Relaxed structures: GeSi2

One point defect at a time was put into GeSi2: Si vacancy (next to 4 Si); Ge vacancy; Ge interstitial. The perfect cell has 36 atoms. Its lattice was held, and the atoms relaxed.

A neutral Si vacancy (next to 4 Si) in GeSi2 (P63/mmc), 36-atom cell, spin-polarized, relaxed in r2SCAN (VASP):
35
Lattice="0 6.7208 0 -5.8203 -3.3604 0 0 0 19.2534" pbc="T T T"
Ge -2.086 1.222 0.5
Ge -0.161 4.556 0.5
Ge -4.13 -2.096 0.725
Si -2.015 1.335 2.877
Si -0.223 4.438 2.877
Si -4.205 -2.053 3.284
Si -2.052 -0.989 3.624
Si -4.05 2.271 3.624
Si -5.457 -1.33 5.615
Si -3.668 2.122 5.95
Si -1.731 5.476 5.95
Si -5.589 0.913 6.582
Si -1.646 1.023 6.582
Si -3.663 4.355 6.752
Ge -5.7 1.003 9.042
Ge -1.779 1.074 9.042
Ge -3.773 4.419 9.153
Ge -3.77 2.15 9.983
Ge -1.807 5.551 9.983
Ge -5.723 -1.177 10.064
Si -3.853 2.211 12.428
Si -1.901 5.591 12.428
Si -5.801 -1.131 12.481
Si -3.849 4.462 13.215
Si -5.801 1.122 13.258
Si -1.932 1.102 13.258
Si -3.931 -2.211 15.611
Si -2.016 1.149 15.667
Si -0.063 4.532 15.667
Si -0.054 2.272 16.4
Si -2.033 -1.091 16.469
Si -3.952 2.306 16.469
Ge -0.148 2.326 18.81
Ge -2.154 -1.053 18.925
Ge -4.046 2.392 18.925

A neutral Si vacancy (next to 4 Si) in GeSi2 (P63/mmc), 36-atom cell, spin-polarized, relaxed in PBEsol (GPAW):
35
Lattice="0 6.7259 0 -5.8248 -3.3629 0 0 0 19.2601" pbc="T T T"
Ge -2.071 1.227 0.554
Ge -0.156 4.543 0.554
Ge -4.141 -2.093 0.756
Si -1.928 1.389 2.955
Si -0.226 4.338 2.955
Si -4.225 -2.044 3.301
Si -2.05 -0.982 3.6
Si -4.057 2.266 3.6
Si -5.486 -1.316 5.529
Si -3.68 2.134 5.934
Si -1.747 5.483 5.934
Si -5.605 0.909 6.548
Si -1.648 1.036 6.548
Si -3.698 4.377 6.722
Ge -5.717 1.002 9.012
Ge -1.785 1.087 9.012
Ge -3.794 4.432 9.133
Ge -3.78 2.152 9.968
Ge -1.812 5.561 9.968
Ge -5.736 -1.172 10.075
Si -3.856 2.212 12.423
Si -1.902 5.596 12.423
Si -5.807 -1.131 12.501
Si -3.846 4.462 13.218
Si -5.804 1.128 13.266
Si -1.938 1.1 13.266
Si -3.922 -2.22 15.62
Si -2.018 1.144 15.679
Si -0.058 4.539 15.679
Si -0.047 2.269 16.392
Si -2.027 -1.095 16.494
Si -3.948 2.302 16.494
Ge -0.144 2.325 18.806
Ge -2.145 -1.059 18.961
Ge -4.039 2.387 18.961

A neutral Ge vacancy in GeSi2 (P63/mmc), 36-atom cell, spin-polarized, relaxed in r2SCAN (VASP):
{"group": "P31m", "cell": {"a": 6.721, "c": 19.253}, "sites": [["Ge", "1a", 0, 0, 0.4765], ["Ge", "2b", "1/3", "2/3", 0.0183], ["Ge", "2b", "1/3", "2/3", 0.4753], ["Ge", "3c", 0, 0.6652, 0.5234], ["Ge", "3c", 0, 0.7262, 0.9824], ["Si", "1a", 0, 0, 0.1475], ["Si", "1a", 0, 0, 0.3507], ["Si", "1a", 0, 0, 0.6871], ["Si", "1a", 0, 0, 0.8098], ["Si", "2b", "1/3", "2/3", 0.1442], ["Si", "2b", "1/3", "2/3", 0.3494], ["Si", "2b", "1/3", "2/3", 0.6917], ["Si", "2b", "1/3", "2/3", 0.8168], ["Si", "3c", 0, 0.6644, 0.6494], ["Si", "3c", 0, 0.6657, 0.1847], ["Si", "3c", 0, 0.6678, 0.3092], ["Si", "3c", 0, 0.6736, 0.8555]]}

A neutral Ge vacancy in GeSi2 (P63/mmc), 36-atom cell, spin-polarized, relaxed in PBEsol (GPAW):
{"group": "P31m", "cell": {"a": 6.726, "c": 19.26}, "sites": [["Ge", "1a", 0, 0, 0.4767], ["Ge", "2b", "1/3", "2/3", 0.0173], ["Ge", "2b", "1/3", "2/3", 0.4744], ["Ge", "3c", 0, 0.6644, 0.5237], ["Ge", "3c", 0, 0.7355, 0.9852], ["Si", "1a", 0, 0, 0.1394], ["Si", "1a", 0, 0, 0.3503], ["Si", "1a", 0, 0, 0.6875], ["Si", "1a", 0, 0, 0.8105], ["Si", "2b", "1/3", "2/3", 0.1437], ["Si", "2b", "1/3", "2/3", 0.3476], ["Si", "2b", "1/3", "2/3", 0.6934], ["Si", "2b", "1/3", "2/3", 0.8191], ["Si", "3c", 0, 0.6636, 0.6504], ["Si", "3c", 0, 0.6688, 0.1827], ["Si", "3c", 0, 0.6694, 0.3077], ["Si", "3c", 0, 0.675, 0.8575]]}

A neutral Ge interstitial in GeSi2 (P63/mmc), 36-atom cell, relaxed in r2SCAN (VASP):
37
Lattice="0 6.7208 0 -5.8203 -3.3604 0 0 0 19.2534" pbc="T T T"
Ge 0 4.5 0.419
Ge -3.864 -2.208 0.483
Ge -1.914 1.143 0.459
Si -0.016 4.466 2.801
Si -3.851 -2.217 2.897
Si -1.872 1.109 2.865
Si -3.884 2.175 3.539
Si -5.788 -1.095 3.67
Si -1.904 5.609 3.662
Ge -5.041 3.144 5.529
Si -3.798 0.934 5.612
Si -1.921 -1.062 6.02
Si -0.017 2.392 6.029
Si -3.905 -1.994 6.888
Si -1.859 1.138 6.851
Si -0.048 4.543 6.875
Ge -1.919 1.177 9.234
Ge -3.862 -2.174 9.256
Ge -5.777 1.192 9.256
Ge -5.804 -1.061 10.128
Ge -1.914 -1.06 10.126
Ge -3.843 2.305 10.128
Si -5.808 -1.068 12.528
Si -1.921 -1.072 12.527
Si -3.865 2.287 12.526
Si -3.865 -2.193 13.287
Si -5.803 1.169 13.3
Si -1.926 1.169 13.293
Si -3.865 -2.206 15.649
Si -5.804 1.158 15.665
Si -1.927 1.159 15.655
Si -5.803 -1.09 16.418
Si -1.931 -1.083 16.417
Si -3.863 2.279 16.434
Ge -5.801 -1.104 18.815
Ge -1.938 -1.093 18.814
Ge -3.863 2.271 18.839

A neutral Ge interstitial in GeSi2 (P63/mmc), 36-atom cell, relaxed in PBEsol (GPAW):
37
Lattice="0 6.7259 0 -5.8248 -3.3629 0 0 0 19.2601" pbc="T T T"
Ge -0.003 4.503 0.423
Ge -3.869 -2.204 0.498
Ge -1.914 1.143 0.476
Si -0.005 4.481 2.81
Si -3.839 -2.202 2.916
Si -1.85 1.119 2.887
Si -3.867 2.195 3.521
Si -5.773 -1.078 3.694
Si -1.89 5.626 3.687
Si -3.826 0.858 5.547
Ge -5.107 3.15 5.473
Si -1.924 -1.085 6.04
Si -0.042 2.396 6.049
Si -1.896 1.139 6.831
Si -3.921 -2.023 6.871
Si -0.024 4.556 6.886
Ge -3.869 -2.182 9.247
Ge -1.927 1.174 9.22
Ge -5.775 1.194 9.27
Ge -5.813 -1.066 10.127
Ge -1.921 -1.061 10.126
Ge -3.838 2.309 10.145
Si -5.81 -1.069 12.534
Si -1.92 -1.072 12.533
Si -3.864 2.29 12.544
Si -3.865 -2.192 13.294
Si -5.807 1.17 13.307
Si -1.923 1.169 13.302
Si -3.863 -2.206 15.653
Si -5.803 1.162 15.672
Si -1.924 1.163 15.661
Si -5.802 -1.088 16.419
Si -1.929 -1.08 16.419
Si -3.859 2.285 16.441
Ge -5.806 -1.104 18.819
Ge -1.942 -1.088 18.82
Ge -3.863 2.278 18.853
